Computed properties of K2Al2S3Te (C2)

This crystal was modelled from Ag2Al2S3Te (C2) by replacing Ag by K.

Method
We optimised the atoms and lattice with plane-wave HSE06 in VASP, keeping the symmetry. For comparison we relaxed it with r2SCAN (VASP) and the machine-learned potential PET-OMat-S.

Computing times, on virtual CPUs of a shared Intel Xeon server
Method | k-points | One run
HSE06 (VASP) | 3×3×3 | 3 min on 4 CPUs
r2SCAN (VASP) | 5×5×5 | 5.2 min on 1 CPU
MGGAC (VASP) | 5×5×5 | 4.4 min on 1 CPU
N12-SX (VASP) | 3×3×3 | 1.9 min on 8 CPUs
PET-OMat-S | n/a | under 1 s on 1 CPU
One run is the wall time to compute the 8-atom cell from scratch, at fixed geometry with those k-points, plus any analysis of its bands, orbitals and charges, which differs between methods. Semilocal runs correct the energies, forces and stresses of HSE06 (VASP) and N12-SX (VASP) for a coarse k-mesh, and a single run's time leaves them out.

The cell's proportions changed by 47% as it relaxed. Spin-orbit coupling is left out of the properties listed below, though the crystal holds Te. The formation energy's elemental references include the S8 molecule. The HSE06 k-mesh is coarse, which can put its gap about 0.05 eV off.

Structure
The crystal is monoclinic (C2). Its primitive cell in JSON:
{"lattice_angstrom": [[-3.274, -3.4339, -4.5655], [-3.274, 3.4339, -4.5655], [7.1743, 0.0, -0.071]], "species": ["Al", "Al", "S", "S", "S", "K", "K", "Te"], "fractional": [[0.5956, 0.6749, 0.4008], [0.3251, 0.4044, 0.5992], [0.3159, 0.6841, 0.5], [0.9625, 0.5415, 0.6453], [0.4585, 0.0375, 0.3547], [0.1465, 0.1381, 0.8781], [0.8619, 0.8535, 0.1219], [0.6317, 0.3683, 0.0]]}

Properties
Band gap (eV): HSE06 gives 4.18, r2SCAN gives 3.83
Formation energy (eV/atom): HSE06 gives −1.247, r2SCAN gives −1.330, PET-OMat-S gives −1.138
Volume per atom (Å³): HSE06 gives 28.32, r2SCAN gives 28.04, PET-OMat-S gives 28.96
Bulk modulus (GPa): PET-OMat-S gives 28

In HSE06 the conduction edge is mainly S s and Al s.

Stability
At 0 K, PBEsol in the program VASP finds no imaginary vibration at the zone centre, though PET-OMat-S finds it unstable, with imaginary vibration in a supercell of 64 atoms (down to 31i cm⁻¹).